Crystal record: Ru2Cu2Co (Immm)

Ru2Cu2Co was derived from Ru2Rh2Co (Immm; itself made from Rh by substitution) by replacing Rh by Cu.

Method
The geometry is from r2SCAN (500 eV cutoff) under symmetry constraints. Values from the hybrid HSE06, PBEsol and the machine-learned potential PET-OMat-S follow a separate relaxation.

Computing times, on virtual CPUs of a shared AMD EPYC server
Method | k-points | One run
r2SCAN | 15×15×15 | 3 min on 4 CPUs
PBEsol | 15×15×15 | 1.7 min on 2 CPUs
r2SCAN (second run) | 15×15×15 | 1.8 min on 2 CPUs
HSE06 | 12×12×12 | 55 s on 16 CPUs
PET-OMat-S | n/a | under 1 s on 1 CPU
PBEsol+DMFT (w2dynamics) | 14×14×14 | not given
One run is the wall time to compute the 5-atom cell from scratch, at fixed geometry with those k-points, plus any analysis of its bands, orbitals and charges, which differs between methods. DMFT's k-points and times are for primitive cells, which can have fewer atoms, and one run covers its bands and all the iterations of its loop.

r2SCAN tends to overstate a metal's moments. HSE06 tends to make a metal's bands too wide and its moments too large, so a GGA is often nearer to measurement. The density of states is a broadened average over interpolated bands, and can be 20% or more from the value at the Fermi level itself. Bulk Ru2Cu2Co was computed with parallel spins. At its relaxed geometry under PBEsol, one antiparallel start ends within 15 meV per magnetic atom, so the true order is left open. That test may not hold for r2SCAN, which finds much larger moments.

Structure
The crystal is orthorhombic (Immm). Its primitive cell in POSCAR format:
Ru2Cu2Co
1.0
-2.6572 0 0
0 3.5935 0
1.3286 -1.7968 -6.5967
Co Ru Cu
1 2 2
Direct
0 0 0
0.4021 0.4021 0.8043
0.5979 0.5979 0.1957
0.203 0.203 0.406
0.797 0.797 0.594

Properties
Property | r2SCAN | HSE06 | PBEsol | PET-OMat-S
Formation energy (eV/atom) | 0.262 | n/a | 0.250 | 0.238
Spin moment per atom (μB) | 0.96 | 1.25 | 0.16 | n/a
Volume per atom (Å³) | 12.60 | n/a | 12.05 | 12.52
Bulk modulus (GPa) | n/a | n/a | 234 | 195
Density of states at E_F (states/eV per atom) | 0.78 | 0.32 | 1.17 | n/a
Shear modulus (GPa) | n/a | n/a | 96 | 80
Debye temperature from elasticity (K) | n/a | n/a | 435 | 400
Highest phonon at Γ (cm⁻¹) | 235 | n/a | 253 | 252

It has no band gap in r2SCAN. It has none in HSE06 either. Dynamical mean-field theory (PBEsol+DMFT in w2dynamics; U = 7.3 eV and J = 0.88 eV on Co d; U = 4.7 eV and J = 0.62 eV on Ru d) describes the paramagnet at 600 K. Such results depend on U and J. The paramagnet is a Fermi liquid. It has a mass enhancement of 1.6 and no large unscreened d moment.

Stability
At 0 K, r2SCAN finds no imaginary vibration at the zone centre. In r2SCAN it is unstable against its elements.